Computed properties of CaZn4Cu (Cmmm)

This crystal was derived from CaCu5 (P6/mmm) by replacing 80% of the Cu by Zn in an ordered pattern.

Structure relaxed by PBEsol in the program VASP. Relaxed separately: the machine-learned potential MACE-MPA-0.

Computing times, on virtual CPUs of a shared server
Method | k-points | One run
PBEsol (VASP) | 8×8×9 | 3.8 min on 1 CPU
MACE-MPA-0 | n/a | under 1 s on 1 CPU
One run is the wall time to compute the 6-atom cell from scratch, at fixed geometry with those k-points, plus any analysis of its bands, orbitals and charges, which differs between methods.

The density of states is a broadened average over interpolated bands, and can be 20% or more from the value at the Fermi level itself.

The crystal is orthorhombic, Cmmm (No. 65), with a = 5.265 Å, b = 8.956 Å, c = 4.150 Å. Its sites are Ca 2a (0, 0, 0); Zn 4i (0, 0.341, 0), 4f (1/4, 1/4, 1/2); Cu 2c (0, 1/2, 1/2).

At 0 K, MACE-MPA-0 finds no imaginary vibration in a supercell of 48 atoms. Its PBEsol energy of mixing from CaCu5 and CaZn5 in the P6/mmm structure is −24 meV/atom.

Property | Method and value
Formation energy (eV/atom) | PBEsol gives −0.228, MACE-MPA-0 gives −0.232
Volume per atom (Å³) | PBEsol gives 16.31, MACE-MPA-0 gives 17.27
Bulk modulus (GPa) | MACE-MPA-0 gives 61
Density of states within 0.4 eV of E_F (states/eV per atom) | PBEsol gives 0.39

It has no band gap in PBEsol.